Computed properties of Ag2InGaTe4 (Ama2)

This crystal was built from Ag2InGaTe4 (I-4; itself made from AgInTe2 by substitution) by rearranging the Ga and Ag atoms into a pattern of space group Ama2.

How was it computed?
We optimised the atoms and lattice with plane-wave PBE in VASP, keeping the symmetry. For comparison we relaxed it with the machine-learned potential PET-OMat-S.

Computing times, on virtual CPUs of a shared server
Method | k-points | One run
PBE (VASP) | 5×5×4 | 2.8 min on 8 CPUs
PET-OMat-S | n/a | under 1 s on 1 CPU
One run is the wall time to compute the 16-atom cell from scratch, at fixed geometry with those k-points, plus any analysis of its bands, orbitals and charges, which differs between methods.

The density of states is a broadened average over interpolated bands, and can be 20% or more from the value at the Fermi level itself.

What does the calculation predict?
Method | Formation energy (eV/atom) | Volume per atom (Å³) | Bulk modulus (GPa) | Density of states within 0.4 eV of E_F (states/eV per atom)
PBE | −0.242 | 33.65 | n/a | 0.20
PET-OMat-S | −0.253 | 33.73 | 36 | n/a

It has no band gap in PBE, and the states at the Fermi level are mainly Te p and Ag d.

What is known of its stability?
At 0 K, PET-OMat-S finds no imaginary vibration in a supercell of 64 atoms. In PBE another ordering, of space group C2, lies 46 meV/atom lower.

Where are the atoms?
data_Ag2InGaTe4
_symmetry_space_group_name_H-M 'Ama2'
_symmetry_Int_Tables_number 40
_cell_length_a 9.146
_cell_length_b 9.117
_cell_length_c 12.912
_cell_angle_alpha 90
_cell_angle_beta 90
_cell_angle_gamma 90
loop_
_atom_site_label
_atom_site_fract_x
_atom_site_fract_y
_atom_site_fract_z
Ga1 0 0 0.9936
Ag1 0 0 0.5033
Ag2 0.25 0.2446 0.7526
In1 0.25 0.2761 0.2494
Te1 0.25 0.0012 0.1218
Te2 0.25 0.0124 0.6178
Te3 0.0023 0.2478 0.8807